Relaxed structures from a DFT study of interstitial As in CdSe (P63mc)

They can include metastable forms and reference structures, such as a clean host or a free molecule. Learned potentials proposed many of the starting structures, and made any amorphous part.

A periodic cell (AsCd24Se24, charge -1), relaxed in r2SCAN+rVV10:
49
Lattice="8.6326 0 -7.0431 -4.3163 7.476 -7.0431 4.3163 7.476 7.0431" pbc="T T T"
As 3.053 6.633 -11.666
Cd 4.876 5.041 -10.488
Se 2.129 8.712 -7.999
Se 6.497 8.798 -7.916
Se 4.579 5.053 -7.847
Cd 2.061 6.066 -7.649
Cd 4.381 2.561 -7.05
Cd 4.266 9.933 -7.075
Cd 6.406 13.691 -6.956
Cd -2.4 6.28 -6.891
Cd 6.661 6.334 -6.944
Se 2.302 6.14 -4.808
Se 4.138 9.847 -4.457
Se 0.072 10.036 -4.46
Se 8.834 10.081 -4.483
Se 4.396 2.597 -4.407
Se 8.74 2.735 -4.445
Se -1.733 6.438 -4.357
Se 6.594 6.539 -4.321
Cd 4.444 5.145 -3.673
Cd 2.057 8.464 -3.664
Cd 6.583 1.371 -3.593
Cd 0.311 4.973 -3.616
Cd 6.527 9.175 -3.558
Cd 2.283 1.318 -3.499
Cd 8.687 5.179 -3.514
Cd -2.13 8.901 -3.514
Cd 3.69 12.224 -3.347
Se 6.238 12.56 -3.195
Se 0.064 5.005 -0.967
Se 4.342 4.987 -1.004
Se 2.126 8.641 -1.008
Se -0.077 12.485 -0.991
Se 2.147 1.247 -0.873
Se 8.632 4.977 -0.878
Se 10.806 8.722 -0.897
Se 6.513 8.83 -0.919
Se 3.941 12.332 -0.68
Cd 6.473 6.291 -0.171
Cd 4.324 2.499 -0.055
Cd 0.069 10.024 -0.077
Cd -0.007 2.54 -0.039
Cd 2.205 6.196 -0.044
Cd 4.253 9.838 0.011
Se 6.419 6.374 2.491
Se 2.224 6.313 2.579
Se 4.408 9.947 2.647
Cd 4.348 5.042 3.444
Cd 2.242 8.758 3.532

A periodic cell (AsCd24Se24, charge +1), relaxed in r2SCAN+rVV10:
49
Lattice="8.6326 0 -7.0431 -4.3163 7.476 -7.0431 4.3163 7.476 7.0431" pbc="T T T"
Cd 4.278 5.003 -10.543
Cd 2.099 8.735 -10.474
Se -1.306 8.209 -8.282
Se 6.487 8.843 -7.974
Se 4.298 4.992 -7.913
Se 2.347 8.696 -7.867
Cd 2.141 6.211 -7.012
Cd 6.315 6.427 -7.022
Cd 0.249 9.98 -6.978
Cd 8.631 9.992 -7.002
Cd 4.396 10.068 -7.011
Cd 6.446 13.729 -6.958
As 7.673 3.073 -6.656
Se 4.38 2.55 -4.494
Se -2.197 6.231 -4.41
Se 2.129 6.255 -4.373
Se 6.447 6.263 -4.397
Se 0 9.981 -4.382
Se 4.306 9.98 -4.386
Se 8.604 9.988 -4.369
Se 8.596 2.539 -4.251
Se 6.441 13.744 -4.339
Cd 4.292 5.007 -3.551
Cd -2.14 8.713 -3.558
Cd 10.761 8.722 -3.561
Cd -0.023 5.015 -3.536
Cd 8.601 5.077 -3.463
Cd 2.166 8.739 -3.494
Cd 6.442 8.74 -3.502
Cd 4.307 12.446 -3.481
Cd -0.029 12.463 -3.475
Se 4.203 4.908 -0.908
Se -0.127 5.231 -0.888
Se 6.354 8.61 -0.868
Se 2.122 8.724 -0.85
Se 10.593 8.703 -0.91
Se 8.616 5.05 -0.847
Se 4.408 12.286 -0.845
Se -0.044 12.494 -0.841
Cd 1.048 1.992 -0.532
Cd 8.433 9.967 -0.077
Cd 6.373 6.121 -0.026
Cd 2.142 6.251 0.038
Cd 2.223 13.452 0.027
Cd 4.28 9.861 0.113
Se 6.449 6.125 2.6
Se 2.148 6.228 2.663
Se 4.348 9.955 2.774
Cd 6.585 8.656 3.239

A periodic cell (AsCd24Se24, charge +1, atomic moments summing to 1.1 μB), relaxed in r2SCAN+rVV10:
49
Lattice="8.6326 0 -7.0431 -4.3163 7.476 -7.0431 4.3163 7.476 7.0431" pbc="T T T"
Cd 4.317 4.973 -10.492
Cd 1.881 8.512 -10.437
Se 4.304 4.938 -7.873
Se 2.121 8.658 -7.865
Se 6.477 8.67 -7.88
Cd 4.291 9.936 -7.119
Cd 6.449 13.656 -7.052
Cd 2.14 6.159 -7.005
Cd 6.452 6.171 -6.991
Cd -0.017 9.937 -6.98
Se 7.696 2.868 -4.716
As 9.99 3.038 -4.474
Se 4.376 10.029 -4.476
Se 4.197 2.448 -4.367
Se -2.163 6.139 -4.444
Se 2.204 6.198 -4.377
Se 6.347 6.372 -4.37
Se 0.286 9.944 -4.354
Se 8.632 10.011 -4.426
Se 6.482 13.632 -4.413
Cd 0.039 4.971 -3.559
Cd 4.33 4.916 -3.472
Cd 2.409 8.648 -3.471
Cd 6.486 8.847 -3.486
Cd 0.001 12.449 -3.523
Cd 4.288 12.462 -3.509
Cd 8.539 5.361 -3.43
Cd -1.618 8.399 -3.359
Se -0.027 5.021 -0.92
Se 8.573 4.971 -0.856
Se 10.661 8.64 -0.937
Se 2.157 8.694 -0.855
Se 6.431 8.703 -0.865
Se -0.041 12.43 -0.892
Se 4.294 12.438 -0.873
Se 2.117 1.238 -0.802
Se 4.293 4.932 -0.836
Cd -0.134 2.475 -0.306
Cd 2.146 6.202 -0.011
Cd 6.416 6.226 0.028
Cd 8.575 9.926 0.038
Cd 0.002 9.952 -0.015
Cd 4.295 9.953 0.017
Cd 2.118 13.665 -0.049
Se 2.183 6.295 2.633
Se 6.46 6.233 2.663
Se 4.316 9.967 2.653
Cd 2.136 8.787 3.477
Cd 6.396 8.681 3.596

A periodic cell (AsCd24Se24, charge +3), relaxed in r2SCAN+rVV10:
49
Lattice="8.6326 0 -7.0431 -4.3163 7.476 -7.0431 4.3163 7.476 7.0431" pbc="T T T"
As 4.316 7.489 -12.613
Se 4.34 4.916 -7.866
Se 2.083 8.696 -7.872
Se 6.493 8.782 -7.881
Cd 2.227 6.218 -7.065
Cd 6.4 6.301 -7.07
Cd 4.268 9.876 -7.075
Se 8.641 2.286 -4.488
Se -2.34 6.375 -4.476
Se 4.405 9.95 -4.452
Se 6.7 13.819 -4.477
Se 4.241 2.549 -4.392
Se 6.413 6.23 -4.447
Se 2.161 6.316 -4.445
Se 8.674 9.87 -4.386
Se 0.124 10.046 -4.391
Cd 2.144 1.286 -3.453
Cd 0.248 4.888 -3.507
Cd 4.274 5.028 -3.504
Cd 8.59 5.238 -3.506
Cd 6.505 8.692 -3.482
Cd 10.809 8.65 -3.457
Cd 2.246 8.766 -3.487
Cd 4.081 12.307 -3.493
Cd 6.293 1.364 -3.394
Cd -1.938 8.867 -3.404
Cd 8.671 12.242 -3.391
Cd 0.049 12.494 -3.446
Se 8.459 4.869 -0.934
Se 4.255 4.97 -0.883
Se -0.037 5.17 -0.937
Se 2.177 8.747 -0.87
Se 6.495 8.681 -0.866
Se 4.462 12.364 -0.925
Se 2.103 1.247 -0.796
Se 10.813 8.65 -0.797
Se 0.014 12.483 -0.795
Cd -0.049 2.712 -0.213
Cd 10.601 6.056 -0.178
Cd 2.35 13.62 -0.193
Cd 4.267 2.52 0.029
Cd 6.374 6.219 0.007
Cd 2.177 6.281 0.01
Cd 4.351 9.886 0.027
Cd 8.633 9.89 0.027
Cd 0.049 9.972 0.032
Se 2.192 6.172 2.652
Se 6.486 6.298 2.65
Se 4.28 9.954 2.669

A periodic cell (AsCd24Se24, atomic moments summing to 0.6 μB), relaxed in r2SCAN+rVV10:
49
Lattice="8.6326 0 -7.0431 -4.3163 7.476 -7.0431 4.3163 7.476 7.0431" pbc="T T T"
As 4.535 8.584 -11.935
Cd 4.436 5.024 -10.552
Cd 1.993 8.621 -10.549
Se 4.385 4.977 -7.906
Se 2.197 8.697 -7.936
Se 6.547 8.692 -7.871
Cd 2.2 6.192 -7.074
Cd 4.363 9.941 -7.1
Cd 4.327 2.491 -7.034
Cd -2.12 6.22 -6.971
Cd 6.556 6.183 -7.014
Cd 0.062 9.971 -7.03
Cd 6.566 13.739 -6.928
Se 7.687 3.213 -4.777
Se 4.278 9.926 -4.454
Se 4.194 2.452 -4.402
Se -1.958 6.097 -4.355
Se 2.269 6.182 -4.434
Se 6.515 6.38 -4.378
Se 0.088 9.976 -4.389
Se 8.626 10.021 -4.408
Se 6.443 13.573 -4.302
Cd 0.188 4.849 -3.567
Cd 4.452 4.954 -3.579
Cd 10.727 8.682 -3.608
Cd 2.186 8.642 -3.511
Cd 6.459 8.839 -3.508
Cd 4.276 12.345 -3.473
Cd 0.069 12.454 -3.478
Cd 8.72 5.19 -3.396
Cd -1.99 8.694 -3.435
Se 10.704 8.653 -0.979
Se 2.263 1.208 -0.906
Se 0.07 4.972 -0.94
Se 4.382 4.954 -0.926
Se 2.178 8.686 -0.874
Se 6.493 8.712 -0.877
Se 8.726 4.99 -0.806
Se 4.335 12.426 -0.847
Se 0.042 12.473 -0.846
Cd -0.02 2.413 -0.328
Cd 2.223 6.178 -0.045
Cd 6.512 6.213 -0.036
Cd 4.333 9.931 -0.003
Cd 0.051 9.977 0.005
Se 2.252 6.19 2.597
Se 6.517 6.163 2.606
Se 4.305 9.857 2.633
Cd 6.436 8.614 3.508

A periodic cell (AsCd24Se24, charge +2, atomic moments summing to 0.6 μB), relaxed in r2SCAN+rVV10:
49
Lattice="8.6326 0 -7.0431 -4.3163 7.476 -7.0431 4.3163 7.476 7.0431" pbc="T T T"
Cd 4.303 4.997 -10.521
Cd 2.235 8.729 -10.468
Se 6.431 8.815 -8.048
Se 4.338 4.996 -7.888
Se 2.174 8.67 -7.864
Cd 6.391 6.418 -7.06
Cd 8.587 9.966 -7.071
Cd 2.158 6.19 -6.963
Cd 0.078 10.02 -7.016
Cd 4.287 9.952 -6.994
Cd 6.491 13.628 -6.963
As 7.419 3.348 -6.192
Se 4.481 2.529 -4.47
Se -2.15 6.186 -4.379
Se 6.517 6.305 -4.416
Se 0.114 10.017 -4.396
Se 4.342 9.972 -4.369
Se 8.557 10.023 -4.437
Se 6.504 13.757 -4.35
Se 8.738 2.63 -4.328
Se 2.171 6.228 -4.309
Cd 0.013 4.943 -3.624
Cd 4.382 5.007 -3.566
Cd -1.943 8.665 -3.626
Cd 2.223 8.732 -3.453
Cd 4.387 12.441 -3.463
Cd 0.06 12.48 -3.45
Cd 8.654 5.173 -3.37
Cd 6.464 8.752 -3.449
Cd 0.035 2.04 -1.304
Se 10.559 8.516 -1.111
Se 2.38 1.117 -0.946
Se 4.336 4.965 -0.935
Se 8.633 4.963 -0.789
Se 2.12 8.675 -0.806
Se 6.426 8.676 -0.817
Se 4.366 12.372 -0.812
Se 0.016 12.465 -0.838
Se -0.03 4.909 -0.73
Cd 8.565 9.968 -0.066
Cd 2.249 6.186 0.027
Cd 6.461 6.182 0.024
Cd 2.205 13.605 0.015
Cd 4.284 9.904 0.064
Se 6.537 6.148 2.648
Se 2.213 6.153 2.632
Se 4.411 9.861 2.811
Cd 2.031 8.671 3.243
Cd 6.769 8.61 3.421

A periodic cell (AsCd24Se24, charge -3), relaxed in r2SCAN+rVV10:
49
Lattice="8.6326 0 -7.0431 -4.3163 7.476 -7.0431 4.3163 7.476 7.0431" pbc="T T T"
As 4.299 7.474 -12.317
Cd 4.288 5.29 -10.74
Cd 2.425 8.574 -10.726
Cd 6.226 8.557 -10.718
Se 4.303 5.037 -8.014
Se 2.222 8.707 -8.01
Se 6.44 8.68 -7.994
Cd 2.075 6.188 -7.175
Cd 4.331 10.063 -7.164
Cd 4.31 2.556 -7.12
Cd 6.537 6.177 -7.147
Cd 0.068 9.929 -7.109
Cd 8.58 9.944 -7.11
Cd 8.669 2.302 -6.668
Cd -2.341 6.305 -6.671
Cd 6.603 13.836 -6.633
Se 4.495 2.433 -4.465
Se 2.368 6.11 -4.488
Se 6.519 6.43 -4.461
Se -0.123 9.851 -4.457
Se 4.127 9.852 -4.478
Se 8.598 10.147 -4.454
Se 8.678 3.099 -4.031
Se -1.631 5.93 -4.044
Se 5.916 13.404 -4.006
Cd 4.548 4.926 -3.579
Cd 2.009 8.555 -3.579
Cd 6.42 8.919 -3.583
Cd -0.24 12.316 -3.506
Cd 0.466 4.719 -3.299
Cd 8.718 5.524 -3.305
Cd 3.806 12.187 -3.291
Se 2.25 1.239 -0.937
Se 4.374 4.984 -0.92
Se 2.132 8.669 -0.918
Se 6.434 8.762 -0.916
Se 10.754 8.802 -0.934
Se -0.057 12.405 -0.923
Se 0.101 4.791 -0.678
Se 8.751 5.18 -0.683
Se 4.083 12.456 -0.672
Cd 2.189 6.192 0.027
Cd 6.49 6.266 0.034
Cd 4.268 9.951 0.043
Se 6.22 6.142 2.643
Se 2.244 6.513 2.629
Se 4.521 9.821 2.652
Cd 6.717 8.582 3.512
Cd 2.166 9.015 3.528

A periodic cell (AsCd24Se24, charge +2, atomic moments summing to 0.6 μB), relaxed in r2SCAN+rVV10:
49
Lattice="8.6326 0 -7.0431 -4.3163 7.476 -7.0431 4.3163 7.476 7.0431" pbc="T T T"
Cd 4.358 5.027 -10.579
Se 4.319 4.991 -7.944
Se 2.083 8.727 -7.93
Se 6.406 8.754 -7.852
Cd 8.562 10.02 -7.077
Cd 6.385 13.609 -7.09
Cd 2.217 6.269 -7.017
Cd 6.402 6.272 -7.014
Cd 4.221 9.943 -7.015
Cd 0.044 10.022 -6.885
As 8.793 0.985 -6.202
Se -2.134 6.265 -4.451
Se 6.538 13.781 -4.452
Se 4.348 2.509 -4.377
Se 8.79 2.53 -4.379
Se 2.29 6.337 -4.394
Se 6.467 6.303 -4.392
Se 8.544 10.045 -4.448
Se 4.356 10.064 -4.393
Se 0.073 9.968 -4.291
Cd 0.098 5.242 -3.607
Cd 8.675 5.233 -3.57
Cd 6.516 1.284 -3.504
Cd 4.371 4.988 -3.5
Cd 6.453 8.782 -3.453
Cd 0.08 12.467 -3.48
Cd 4.423 12.532 -3.498
Cd -2.006 8.668 -3.38
Cd 2.287 8.8 -3.425
Cd -0.49 2.692 -1.302
Se 10.402 8.572 -1.138
Se 8.575 4.914 -0.961
Se 4.362 4.944 -0.875
Se -0.031 5.174 -0.945
Se 4.427 12.425 -0.857
Se 0.006 12.521 -0.861
Se 2.117 8.748 -0.793
Se 6.381 8.71 -0.811
Se 2.075 1.323 -0.714
Cd 2.241 6.212 -0.07
Cd 2.271 13.585 -0.053
Cd 6.5 6.214 0.022
Cd 8.502 10.018 0.025
Cd 4.261 9.968 0.086
Se 2.271 6.186 2.557
Se 6.541 6.242 2.682
Se 4.278 10.067 2.824
Cd 1.998 8.668 3.224
Cd 6.482 8.734 3.393

A periodic cell (AsCd24Se24, charge +3), relaxed in HSE06:
49
Lattice="8.6326 0 -7.0431 -4.3163 7.476 -7.0431 4.3163 7.476 7.0431" pbc="T T T"
As 4.318 7.488 -12.619
Se 4.34 4.919 -7.864
Se 2.086 8.699 -7.869
Se 6.492 8.778 -7.881
Cd 2.218 6.216 -7.069
Cd 6.409 6.295 -7.07
Cd 4.27 9.886 -7.074
Se 8.641 2.248 -4.497
Se -2.374 6.392 -4.485
Se 6.734 13.838 -4.484
Se 4.242 2.544 -4.39
Se 6.419 6.227 -4.443
Se 2.161 6.311 -4.444
Se 4.4 9.949 -4.449
Se 8.675 9.872 -4.385
Se 0.118 10.047 -4.389
Cd 2.142 1.285 -3.451
Cd 0.246 4.886 -3.505
Cd 4.274 5.026 -3.503
Cd 8.596 5.239 -3.504
Cd 6.505 8.691 -3.484
Cd 10.81 8.654 -3.455
Cd 2.24 8.765 -3.488
Cd 4.079 12.308 -3.493
Cd 6.289 1.371 -3.387
Cd -1.933 8.87 -3.399
Cd 8.67 12.233 -3.384
Cd 0.051 12.497 -3.447
Se 8.476 4.883 -0.932
Se 4.255 4.971 -0.88
Se -0.032 5.149 -0.934
Se 2.177 8.746 -0.868
Se 6.492 8.678 -0.865
Se 4.444 12.371 -0.923
Se 2.103 1.244 -0.795
Se 10.814 8.653 -0.796
Se 0.014 12.486 -0.794
Cd -0.046 2.699 -0.219
Cd 10.613 6.068 -0.187
Cd 2.34 13.624 -0.2
Cd 4.263 2.518 0.029
Cd 6.377 6.215 0.007
Cd 2.176 6.28 0.009
Cd 4.35 9.889 0.026
Cd 8.632 9.888 0.027
Cd 0.048 9.974 0.03
Se 2.193 6.179 2.654
Se 6.486 6.297 2.652
Se 4.282 9.954 2.669

A periodic cell (AsCd24Se24, charge +2, net moment 1 μB), relaxed in HSE06:
49
Lattice="8.6326 0 -7.0431 -4.3163 7.476 -7.0431 4.3163 7.476 7.0431" pbc="T T T"
Cd 4.307 4.999 -10.519
Cd 2.233 8.727 -10.47
Se 6.432 8.808 -8.048
Se 4.341 4.99 -7.884
Se 2.173 8.672 -7.868
Cd 6.388 6.419 -7.058
Cd 8.584 9.97 -7.072
Cd 2.161 6.188 -6.968
Cd 0.074 10.015 -7.021
Cd 4.285 9.95 -6.994
Cd 6.487 13.632 -6.966
As 7.414 3.368 -6.184
Se 4.487 2.532 -4.472
Se -2.142 6.188 -4.381
Se 6.52 6.298 -4.417
Se 0.114 10.016 -4.399
Se 4.344 9.971 -4.367
Se 8.561 10.023 -4.438
Se 6.506 13.753 -4.351
Se 8.723 2.645 -4.337
Se 2.173 6.227 -4.313
Cd 0.017 4.94 -3.63
Cd 4.384 5.007 -3.566
Cd -1.939 8.665 -3.629
Cd 2.223 8.732 -3.452
Cd 6.469 8.75 -3.452
Cd 4.387 12.441 -3.462
Cd 0.06 12.483 -3.453
Cd 8.658 5.182 -3.367
Cd 0.026 2.024 -1.299
Se 10.566 8.522 -1.109
Se 2.368 1.115 -0.954
Se 4.341 4.963 -0.931
Se 8.63 4.962 -0.793
Se 2.117 8.67 -0.803
Se 6.428 8.678 -0.818
Se 4.365 12.372 -0.81
Se 0.013 12.468 -0.84
Se -0.033 4.894 -0.711
Cd 8.567 9.963 -0.066
Cd 2.254 6.18 0.028
Cd 6.464 6.185 0.029
Cd 2.204 13.606 0.01
Cd 4.282 9.901 0.063
Se 2.213 6.159 2.63
Se 6.539 6.156 2.654
Se 4.404 9.859 2.82
Cd 2.028 8.669 3.248
Cd 6.774 8.615 3.421

A periodic cell (AsCd24Se24, charge +1), relaxed in HSE06:
49
Lattice="8.6326 0 -7.0431 -4.3163 7.476 -7.0431 4.3163 7.476 7.0431" pbc="T T T"
Cd 4.279 5.006 -10.545
Cd 2.103 8.737 -10.478
Se -1.312 8.216 -8.275
Se 6.487 8.838 -7.973
Se 4.301 4.991 -7.915
Se 2.33 8.692 -7.873
Cd 2.144 6.21 -7.012
Cd 6.317 6.423 -7.02
Cd 0.256 9.982 -6.976
Cd 8.63 9.994 -7.005
Cd 4.391 10.06 -7.014
Cd 6.444 13.732 -6.957
As 7.67 3.069 -6.657
Se 4.381 2.547 -4.493
Se -2.192 6.23 -4.411
Se 2.128 6.258 -4.373
Se 6.445 6.26 -4.394
Se 0.005 9.981 -4.38
Se 4.311 9.979 -4.388
Se 8.606 9.99 -4.369
Se 8.59 2.546 -4.265
Se 6.44 13.743 -4.339
Cd 4.289 5.005 -3.553
Cd -2.141 8.716 -3.56
Cd 10.76 8.725 -3.553
Cd -0.021 5.016 -3.535
Cd 8.603 5.075 -3.465
Cd 2.17 8.741 -3.49
Cd 6.446 8.739 -3.5
Cd 4.309 12.444 -3.481
Cd -0.031 12.465 -3.476
Se 4.211 4.911 -0.908
Se -0.134 5.217 -0.883
Se 6.355 8.615 -0.863
Se 10.59 8.713 -0.9
Se 8.618 5.044 -0.848
Se 2.124 8.722 -0.843
Se 4.403 12.303 -0.844
Se -0.042 12.498 -0.84
Cd 1.026 1.973 -0.552
Cd 8.433 9.969 -0.075
Cd 6.379 6.123 -0.025
Cd 2.138 6.244 0.037
Cd 2.226 13.453 0.026
Cd 4.28 9.868 0.111
Se 6.451 6.128 2.605
Se 2.148 6.234 2.663
Se 4.35 9.951 2.774
Cd 6.593 8.651 3.237

A periodic cell (AsCd24Se24, net moment 1 μB), relaxed in HSE06:
49
Lattice="8.6326 0 -7.0431 -4.3163 7.476 -7.0431 4.3163 7.476 7.0431" pbc="T T T"
As 4.55 8.596 -11.931
Cd 4.435 5.023 -10.549
Cd 1.983 8.624 -10.548
Se 4.388 4.977 -7.904
Se 2.194 8.698 -7.936
Se 6.547 8.695 -7.87
Cd 2.202 6.193 -7.078
Cd 4.362 9.939 -7.094
Cd 4.331 2.491 -7.038
Cd -2.117 6.216 -6.976
Cd 6.56 6.182 -7.013
Cd 0.055 9.965 -7.033
Cd 6.562 13.731 -6.935
Se 7.696 3.198 -4.774
Se 4.204 2.461 -4.408
Se -1.974 6.103 -4.363
Se 2.263 6.183 -4.436
Se 6.517 6.364 -4.38
Se 4.282 9.934 -4.444
Se 0.09 9.973 -4.392
Se 8.629 10.019 -4.406
Se 6.456 13.591 -4.311
Cd 0.177 4.86 -3.571
Cd 4.447 4.958 -3.574
Cd 10.728 8.682 -3.602
Cd 2.188 8.644 -3.512
Cd 6.46 8.832 -3.512
Cd 0.062 12.449 -3.479
Cd 4.283 12.361 -3.48
Cd 8.714 5.186 -3.402
Cd -1.973 8.684 -3.428
Se 10.709 8.65 -0.97
Se 2.248 1.205 -0.901
Se 0.07 4.967 -0.939
Se 4.384 4.951 -0.92
Se 2.177 8.684 -0.873
Se 6.492 8.714 -0.879
Se 4.339 12.422 -0.85
Se 8.72 4.985 -0.816
Se 0.044 12.473 -0.847
Cd -0.027 2.416 -0.337
Cd 2.223 6.174 -0.043
Cd 6.514 6.213 -0.035
Cd 4.333 9.928 0.003
Cd 0.05 9.979 0.006
Se 2.244 6.192 2.602
Se 6.508 6.167 2.611
Se 4.307 9.861 2.642
Cd 6.443 8.619 3.51

A periodic cell (AsCd24Se24, charge -1), relaxed in HSE06:
49
Lattice="8.6326 0 -7.0431 -4.3163 7.476 -7.0431 4.3163 7.476 7.0431" pbc="T T T"
As 3.022 6.612 -11.656
Cd 4.871 5.045 -10.488
Se 2.125 8.714 -8.007
Se 4.569 5.041 -7.861
Se 6.498 8.805 -7.912
Cd 2.061 6.068 -7.638
Cd 4.38 2.559 -7.051
Cd 4.262 9.931 -7.076
Cd 6.649 6.333 -6.959
Cd 6.41 13.69 -6.971
Cd -2.382 6.277 -6.902
Se 2.296 6.14 -4.771
Se 4.157 9.862 -4.456
Se 0.067 10.04 -4.464
Se 8.832 10.092 -4.479
Se 4.398 2.59 -4.408
Se 8.745 2.733 -4.443
Se -1.753 6.438 -4.364
Se 6.601 6.528 -4.334
Cd 4.453 5.139 -3.67
Cd 2.067 8.484 -3.665
Cd 6.587 1.374 -3.595
Cd 0.29 4.969 -3.616
Cd 6.535 9.172 -3.557
Cd 2.284 1.312 -3.499
Cd 8.692 5.177 -3.512
Cd -2.13 8.901 -3.511
Cd 3.694 12.222 -3.352
Se 6.23 12.542 -3.174
Se 0.064 5.006 -0.962
Se 4.348 4.991 -0.998
Se 2.13 8.64 -1.005
Se -0.063 12.485 -0.986
Se 2.143 1.251 -0.873
Se 8.629 4.981 -0.874
Se 10.805 8.728 -0.9
Se 6.51 8.836 -0.917
Se 3.956 12.329 -0.706
Cd 6.474 6.298 -0.166
Cd 4.322 2.497 -0.059
Cd 0.074 10.026 -0.077
Cd -0.009 2.542 -0.037
Cd 2.206 6.194 -0.044
Cd 4.255 9.846 0.008
Se 6.416 6.368 2.498
Se 2.224 6.314 2.579
Se 4.411 9.943 2.644
Cd 4.346 5.046 3.446
Cd 2.241 8.761 3.53

A periodic cell (AsCd24Se24, charge +1, net moment 2 μB), relaxed in HSE06:
49
Lattice="8.6326 0 -7.0431 -4.3163 7.476 -7.0431 4.3163 7.476 7.0431" pbc="T T T"
Cd 4.32 4.981 -10.493
Cd 1.887 8.519 -10.438
Se 4.304 4.939 -7.873
Se 2.121 8.657 -7.868
Se 6.48 8.672 -7.883
Cd 4.291 9.939 -7.124
Cd 2.14 6.16 -7.002
Cd 6.45 6.176 -6.991
Cd -0.021 9.932 -6.984
Cd 6.447 13.658 -7.048
Se 7.696 2.879 -4.723
As 9.987 3.024 -4.493
Se 4.377 10.024 -4.478
Se 4.208 2.45 -4.366
Se -2.152 6.141 -4.436
Se 2.205 6.202 -4.372
Se 6.355 6.362 -4.369
Se 0.256 9.949 -4.358
Se 8.633 10.012 -4.421
Se 6.48 13.642 -4.408
Cd 0.043 4.968 -3.555
Cd 4.33 4.918 -3.469
Cd 2.395 8.661 -3.48
Cd 6.486 8.841 -3.492
Cd 0.006 12.45 -3.512
Cd 4.29 12.458 -3.512
Cd 8.54 5.358 -3.425
Cd -1.611 8.395 -3.352
Se -0.028 5.019 -0.916
Se 8.578 4.976 -0.859
Se 10.662 8.642 -0.939
Se 2.16 8.693 -0.86
Se 6.43 8.703 -0.868
Se -0.04 12.432 -0.883
Se 4.294 12.441 -0.873
Se 2.108 1.239 -0.804
Se 4.297 4.928 -0.833
Cd -0.14 2.479 -0.309
Cd 2.147 6.198 -0.015
Cd 6.42 6.225 0.029
Cd 8.573 9.925 0.038
Cd 0.003 9.952 -0.011
Cd 4.294 9.955 0.019
Cd 2.119 13.667 -0.044
Se 2.18 6.271 2.631
Se 6.461 6.234 2.666
Se 4.31 9.963 2.66
Cd 2.132 8.774 3.474
Cd 6.4 8.687 3.594

A periodic cell (AsCd24Se24, charge -3), relaxed in HSE06:
49
Lattice="8.6326 0 -7.0431 -4.3163 7.476 -7.0431 4.3163 7.476 7.0431" pbc="T T T"
As 4.299 7.473 -12.305
Cd 4.292 5.275 -10.725
Cd 2.415 8.584 -10.716
Cd 6.242 8.567 -10.713
Se 4.303 5.033 -7.994
Se 2.215 8.705 -7.996
Se 6.438 8.682 -7.982
Cd 2.071 6.183 -7.172
Cd 4.327 10.059 -7.159
Cd 4.312 2.551 -7.12
Cd 6.542 6.178 -7.144
Cd 0.061 9.928 -7.113
Cd 8.579 9.944 -7.113
Cd 8.671 2.305 -6.677
Cd -2.34 6.298 -6.677
Cd 6.597 13.83 -6.642
Se 4.479 2.438 -4.465
Se 2.361 6.105 -4.479
Se 6.527 6.434 -4.453
Se -0.109 9.866 -4.461
Se 4.126 9.866 -4.469
Se 8.607 10.132 -4.458
Se 8.683 3.063 -4.052
Se -1.661 5.951 -4.06
Se 5.944 13.421 -4.019
Cd 4.553 4.93 -3.582
Cd 2.012 8.555 -3.583
Cd 6.418 8.926 -3.583
Cd -0.236 12.327 -3.503
Cd 0.437 4.735 -3.317
Cd 8.717 5.489 -3.321
Cd 3.837 12.21 -3.306
Se 2.249 1.231 -0.927
Se 4.374 4.983 -0.922
Se 2.129 8.665 -0.92
Se 6.433 8.764 -0.917
Se 10.755 8.802 -0.925
Se -0.064 12.402 -0.918
Se 0.107 4.802 -0.695
Se 8.739 5.176 -0.696
Se 4.088 12.444 -0.687
Cd 2.19 6.191 0.032
Cd 6.487 6.268 0.036
Cd 4.265 9.947 0.045
Se 6.231 6.143 2.644
Se 2.235 6.506 2.636
Se 4.523 9.829 2.654
Cd 6.71 8.579 3.524
Cd 2.177 9.013 3.536

A periodic cell (AsCd24Se24, charge +3), relaxed in DD-RSH-CAM:
49
Lattice="8.6326 0 -7.0431 -4.3163 7.476 -7.0431 4.3163 7.476 7.0431" pbc="T T T"
As 4.318 7.487 -12.62
Se 4.342 4.918 -7.863
Se 2.084 8.697 -7.868
Se 6.491 8.78 -7.88
Cd 2.219 6.214 -7.067
Cd 6.41 6.296 -7.069
Cd 4.268 9.887 -7.072
Se 8.641 2.235 -4.501
Se -2.386 6.398 -4.489
Se 6.744 13.845 -4.487
Se 4.239 2.545 -4.39
Se 6.421 6.225 -4.442
Se 2.157 6.31 -4.444
Se 8.676 9.869 -4.385
Se 0.121 10.049 -4.389
Se 4.401 9.953 -4.448
Cd 0.228 4.897 -3.512
Cd 4.274 5.028 -3.504
Cd 8.595 5.219 -3.512
Cd 6.503 8.69 -3.485
Cd 10.811 8.652 -3.452
Cd 2.241 8.764 -3.49
Cd 4.099 12.318 -3.501
Cd 2.14 1.285 -3.448
Cd 6.286 1.373 -3.385
Cd -1.93 8.871 -3.398
Cd 8.67 12.23 -3.383
Cd 0.051 12.499 -3.444
Se 8.471 4.88 -0.936
Se 4.254 4.971 -0.881
Se -0.033 5.156 -0.939
Se 2.177 8.748 -0.869
Se 6.493 8.676 -0.865
Se 4.45 12.368 -0.928
Se 2.099 1.242 -0.789
Se 10.818 8.649 -0.789
Se 0.014 12.492 -0.788
Cd -0.046 2.704 -0.221
Cd 10.608 6.065 -0.188
Cd 2.345 13.622 -0.202
Cd 4.262 2.518 0.03
Cd 6.376 6.214 0.009
Cd 2.176 6.281 0.011
Cd 4.351 9.889 0.028
Cd 8.633 9.888 0.027
Cd 0.049 9.976 0.03
Se 2.191 6.176 2.657
Se 6.49 6.297 2.655
Se 4.28 9.958 2.672
